Relaxed structures: BaCaSnBiO6

Hydrostatic pressure was applied to BaCaSnBiO6. The atoms and the lattice relaxed at each pressure.

BaCaSnBiO6 (F-43m), unstable to distortion according to a learned potential, relaxed in LDA (GPAW):
{"group": "F-43m", "cell": {"a": 8.314}, "sites": [["Ba", "4c", 0.25, 0.25, 0.25], ["Bi", "4a", 0, 0, 0], ["Ca", "4d", 0.25, 0.25, 0.75], ["O", "24f", 0, 0, 0.2572], ["Sn", "4b", 0, 0, 0.5]]}

BaCaSnBiO6 (F-43m), unstable to distortion according to a learned potential, relaxed in OFR2 (VASP):
{"group": "F-43m", "cell": {"a": 8.411}, "sites": [["Ba", "4c", 0.25, 0.25, 0.25], ["Bi", "4a", 0, 0, 0], ["Ca", "4d", 0.25, 0.25, 0.75], ["O", "24f", 0, 0, 0.2571], ["Sn", "4b", 0, 0, 0.5]]}

BaCaSnBiO6 (F-43m), unstable to distortion according to a learned potential, relaxed in TPSS (VASP):
{"group": "F-43m", "cell": {"a": 8.471}, "sites": [["Ba", "4c", 0.25, 0.25, 0.25], ["Bi", "4a", 0, 0, 0], ["Ca", "4d", 0.25, 0.25, 0.75], ["O", "24f", 0, 0, 0.2573], ["Sn", "4b", 0, 0, 0.5]]}

BaCaSnBiO6 (F-43m), at 3 GPa, relaxed in r2SCAN (VASP):
{"group": "F-43m", "cell": {"a": 8.375}, "sites": [["Ba", "4c", 0.25, 0.25, 0.25], ["Bi", "4a", 0, 0, 0], ["Ca", "4d", 0.25, 0.25, 0.75], ["O", "24f", 0, 0, 0.2573], ["Sn", "4b", 0, 0, 0.5]]}

BaCaSnBiO6 (F-43m), at 3 GPa, relaxed in PBEsol (Quantum ESPRESSO):
{"group": "F-43m", "cell": {"a": 8.363}, "sites": [["Ba", "4c", 0.25, 0.25, 0.25], ["Bi", "4a", 0, 0, 0], ["Ca", "4d", 0.25, 0.25, 0.75], ["O", "24f", 0, 0, 0.2569], ["Sn", "4b", 0, 0, 0.5]]}

BaCaSnBiO6 (F-43m), at 3 GPa, relaxed in LDA (GPAW):
{"group": "F-43m", "cell": {"a": 8.261}, "sites": [["Ba", "4c", 0.25, 0.25, 0.25], ["Bi", "4a", 0, 0, 0], ["Ca", "4d", 0.25, 0.25, 0.75], ["O", "24f", 0, 0, 0.2571], ["Sn", "4b", 0, 0, 0.5]]}

BaCaSnBiO6 (F-43m), at 3 GPa, relaxed in OFR2 (VASP):
{"group": "F-43m", "cell": {"a": 8.353}, "sites": [["Ba", "4c", 0.25, 0.25, 0.25], ["Bi", "4a", 0, 0, 0], ["Ca", "4d", 0.25, 0.25, 0.75], ["O", "24f", 0, 0, 0.257], ["Sn", "4b", 0, 0, 0.5]]}

BaCaSnBiO6 (F-43m), at 3 GPa, relaxed in TPSS (VASP):
{"group": "F-43m", "cell": {"a": 8.412}, "sites": [["Ba", "4c", 0.25, 0.25, 0.25], ["Bi", "4a", 0, 0, 0], ["Ca", "4d", 0.25, 0.25, 0.75], ["O", "24f", 0, 0, 0.2572], ["Sn", "4b", 0, 0, 0.5]]}

BaCaSnBiO6 (F-43m), at 6 GPa, relaxed in r2SCAN (VASP):
{"group": "F-43m", "cell": {"a": 8.323}, "sites": [["Ba", "4c", 0.25, 0.25, 0.25], ["Bi", "4a", 0, 0, 0], ["Ca", "4d", 0.25, 0.25, 0.75], ["O", "24f", 0, 0, 0.2572], ["Sn", "4b", 0, 0, 0.5]]}

BaCaSnBiO6 (F-43m), at 6 GPa, relaxed in PBEsol (Quantum ESPRESSO):
{"group": "F-43m", "cell": {"a": 8.31}, "sites": [["Ba", "4c", 0.25, 0.25, 0.25], ["Bi", "4a", 0, 0, 0], ["Ca", "4d", 0.25, 0.25, 0.75], ["O", "24f", 0, 0, 0.2568], ["Sn", "4b", 0, 0, 0.5]]}

BaCaSnBiO6 (F-43m), at 6 GPa, relaxed in LDA (GPAW):
{"group": "F-43m", "cell": {"a": 8.212}, "sites": [["Ba", "4c", 0.25, 0.25, 0.25], ["Bi", "4a", 0, 0, 0], ["Ca", "4d", 0.25, 0.25, 0.75], ["O", "24f", 0, 0, 0.257], ["Sn", "4b", 0, 0, 0.5]]}

BaCaSnBiO6 (F-43m), at 6 GPa, relaxed in OFR2 (VASP):
{"group": "F-43m", "cell": {"a": 8.3}, "sites": [["Ba", "4c", 0.25, 0.25, 0.25], ["Bi", "4a", 0, 0, 0], ["Ca", "4d", 0.25, 0.25, 0.75], ["O", "24f", 0, 0, 0.257], ["Sn", "4b", 0, 0, 0.5]]}

BaCaSnBiO6 (F-43m), at 6 GPa, relaxed in TPSS (VASP):
{"group": "F-43m", "cell": {"a": 8.358}, "sites": [["Ba", "4c", 0.25, 0.25, 0.25], ["Bi", "4a", 0, 0, 0], ["Ca", "4d", 0.25, 0.25, 0.75], ["O", "24f", 0, 0, 0.2572], ["Sn", "4b", 0, 0, 0.5]]}

BaCaSnBiO6 (F-43m), at 9 GPa, relaxed in r2SCAN (VASP):
{"group": "F-43m", "cell": {"a": 8.275}, "sites": [["Ba", "4c", 0.25, 0.25, 0.25], ["Bi", "4a", 0, 0, 0], ["Ca", "4d", 0.25, 0.25, 0.75], ["O", "24f", 0, 0, 0.2571], ["Sn", "4b", 0, 0, 0.5]]}

BaCaSnBiO6 (F-43m), at 9 GPa, relaxed in PBEsol (Quantum ESPRESSO):
{"group": "F-43m", "cell": {"a": 8.26}, "sites": [["Ba", "4c", 0.25, 0.25, 0.25], ["Bi", "4a", 0, 0, 0], ["Ca", "4d", 0.25, 0.25, 0.75], ["O", "24f", 0, 0, 0.2568], ["Sn", "4b", 0, 0, 0.5]]}

BaCaSnBiO6 (F-43m), at 9 GPa, relaxed in LDA (GPAW):
{"group": "F-43m", "cell": {"a": 8.167}, "sites": [["Ba", "4c", 0.25, 0.25, 0.25], ["Bi", "4a", 0, 0, 0], ["Ca", "4d", 0.25, 0.25, 0.75], ["O", "24f", 0, 0, 0.257], ["Sn", "4b", 0, 0, 0.5]]}

BaCaSnBiO6 (F-43m), at 9 GPa, relaxed in OFR2 (VASP):
{"group": "F-43m", "cell": {"a": 8.252}, "sites": [["Ba", "4c", 0.25, 0.25, 0.25], ["Bi", "4a", 0, 0, 0], ["Ca", "4d", 0.25, 0.25, 0.75], ["O", "24f", 0, 0, 0.2569], ["Sn", "4b", 0, 0, 0.5]]}

BaCaSnBiO6 (F-43m), at 9 GPa, relaxed in TPSS (VASP):
{"group": "F-43m", "cell": {"a": 8.308}, "sites": [["Ba", "4c", 0.25, 0.25, 0.25], ["Bi", "4a", 0, 0, 0], ["Ca", "4d", 0.25, 0.25, 0.75], ["O", "24f", 0, 0, 0.2571], ["Sn", "4b", 0, 0, 0.5]]}

BaCaSnBiO6 (F-43m), at 12 GPa, relaxed in r2SCAN (VASP):
{"group": "F-43m", "cell": {"a": 8.231}, "sites": [["Ba", "4c", 0.25, 0.25, 0.25], ["Bi", "4a", 0, 0, 0], ["Ca", "4d", 0.25, 0.25, 0.75], ["O", "24f", 0, 0, 0.257], ["Sn", "4b", 0, 0, 0.5]]}

BaCaSnBiO6 (F-43m), at 12 GPa, relaxed in PBEsol (Quantum ESPRESSO):
{"group": "F-43m", "cell": {"a": 8.215}, "sites": [["Ba", "4c", 0.25, 0.25, 0.25], ["Bi", "4a", 0, 0, 0], ["Ca", "4d", 0.25, 0.25, 0.75], ["O", "24f", 0, 0, 0.2567], ["Sn", "4b", 0, 0, 0.5]]}

BaCaSnBiO6 (F-43m), at 12 GPa, relaxed in LDA (GPAW):
{"group": "F-43m", "cell": {"a": 8.125}, "sites": [["Ba", "4c", 0.25, 0.25, 0.25], ["Bi", "4a", 0, 0, 0], ["Ca", "4d", 0.25, 0.25, 0.75], ["O", "24f", 0, 0, 0.2569], ["Sn", "4b", 0, 0, 0.5]]}

BaCaSnBiO6 (F-43m), at 12 GPa, relaxed in OFR2 (VASP):
{"group": "F-43m", "cell": {"a": 8.208}, "sites": [["Ba", "4c", 0.25, 0.25, 0.25], ["Bi", "4a", 0, 0, 0], ["Ca", "4d", 0.25, 0.25, 0.75], ["O", "24f", 0, 0, 0.2568], ["Sn", "4b", 0, 0, 0.5]]}

BaCaSnBiO6 (F-43m), at 12 GPa, relaxed in TPSS (VASP):
{"group": "F-43m", "cell": {"a": 8.263}, "sites": [["Ba", "4c", 0.25, 0.25, 0.25], ["Bi", "4a", 0, 0, 0], ["Ca", "4d", 0.25, 0.25, 0.75], ["O", "24f", 0, 0, 0.2571], ["Sn", "4b", 0, 0, 0.5]]}
